Relaxed structures: LiH2N

In LiH2N, one N atom in 8 was replaced by C, O or S. All runs used one cell of 32 atoms, in which the atoms and the lattice relaxed.

LiH2N (C2), relaxed in PBEsol (VASP):
{"group": "C2", "cell": {"a": 6.922, "b": 10.216, "c": 4.895, "beta": 135.0}, "sites": [["H", "4c", 0.0743, 0.626, 0.2433], ["H", "4c", 0.1052, 0.8073, 0.8743], ["H", "4c", 0.1689, 0.374, 0.0947], ["H", "4c", 0.2308, 0.1927, 0.3359], ["Li", "2a", 0, 0, 0], ["Li", "2b", 0, 0.0076, 0.5], ["Li", "2b", 0, 0.25, 0.5], ["Li", "2b", 0, 0.4924, 0.5], ["N", "4c", 0.2345, 0.1169, 0.4794], ["N", "4c", 0.2449, 0.8831, 0.0104]]}

C substituting for N in LiH2N (C2), 1 in 8, spin-polarized, relaxed in PBEsol (VASP):
32
Lattice="-2.4683 2.4294 5.13 2.482 -2.4704 5.1566 4.9593 4.9084 -0.0134" pbc="T T T"
Li 4.969 4.896 0.014
N 1.164 1.121 1.242
H 3.237 2.883 1.204
N 3.752 3.775 1.187
H 1.622 2.038 1.356
H 0.464 1.118 2.001
H 4.361 3.692 2.016
Li 2.487 4.892 2.589
H 3.619 1.592 2.806
H 1.327 2.968 3.185
C 3.766 1.218 3.85
H 5.352 4.053 3.829
H -0.391 0.793 3.886
N 3.639 6.142 3.94
N 1.328 -1.269 3.973
N 1.322 3.652 3.957
Li 2.483 -0.032 5.125
Li 2.457 2.449 5.135
Li 2.484 4.889 5.069
Li -0.004 2.476 5.191
Li 5.03 2.505 5.294
N 1.237 1.308 6.345
N 3.721 3.581 6.327
H 4.128 4.528 6.379
H 0.843 0.362 6.464
H 1.905 1.377 7.131
H 3.046 3.58 7.11
Li -0.127 2.335 7.646
H 1.172 -0.561 8.328
H 3.844 5.338 8.359
H 2.916 1.693 8.985
H 2.399 3.453 9.002

O substituting for N in LiH2N (C2), 1 in 8, spin-polarized, relaxed in PBEsol (VASP):
32
Lattice="-2.4739 2.4927 5.1272 2.6063 -2.3407 5.1151 5.2682 5.0115 0.135" pbc="T T T"
N 1.265 1.211 1.136
H 1.835 2.07 1.051
H 3.655 2.919 1.332
N 4.171 3.813 1.386
H 0.711 1.383 1.992
H 4.815 3.661 2.181
Li 2.91 4.956 2.724
H 3.189 2.193 3.237
H 1.387 3.325 3.204
H 4.33 1.187 3.744
H -0.313 0.804 3.84
O 3.309 1.353 3.76
N 1.466 -1.216 3.936
H 5.779 4.157 3.913
N 1.623 3.813 4.085
H 0.942 4.609 4.076
N 4.041 6.28 4.085
Li 2.461 0.049 5.136
Li 0.151 2.605 5.122
Li -2.341 2.448 5.181
Li 2.881 5.022 5.193
Li 2.648 2.616 5.351
Li 5.58 2.637 5.406
N 1.348 1.42 6.355
N 4.133 3.617 6.367
H 4.533 4.572 6.372
H 0.826 0.536 6.473
H 1.924 1.458 7.216
H 3.59 3.609 7.258
Li -0.061 2.473 7.588
H 1.349 -0.43 8.257
H 4.293 5.49 8.539

S substituting for N in LiH2N (C2), 1 in 8, spin-polarized, relaxed in PBEsol (VASP):
32
Lattice="-2.4637 2.6126 5.2659 2.487 -2.3302 5.1384 5.1471 5.1324 0.1504" pbc="T T T"
N 1.132 1.163 1.17
H 1.661 2.048 1.18
H 3.453 3.087 1.446
N 3.928 4.003 1.429
H 0.55 1.226 2.021
H 4.685 3.903 2.123
Li 2.67 5.145 2.793
H 3.747 2.432 3.204
H 1.486 3.19 3.363
H 5.431 4.383 3.947
N 1.246 -1.087 3.962
H -0.39 0.922 4.013
S 3.844 1.302 3.955
N 1.425 3.859 4.147
N 3.817 6.472 4.22
Li 2.526 5.228 5.237
Li 2.183 0.058 5.288
Li -0.002 2.685 5.262
Li 5.211 2.801 5.446
Li 2.682 7.691 5.414
Li 2.455 2.765 5.492
H 4.3 4.81 6.29
N 3.852 3.891 6.435
N 1.175 1.481 6.478
H 0.606 0.635 6.638
H 1.788 1.501 7.31
H 3.394 4.009 7.36
Li -0.159 2.579 7.746
H 1.129 -0.378 8.377
H 3.967 5.808 8.781
H 3.106 2.131 9.051
H 3.43 4.12 9.095
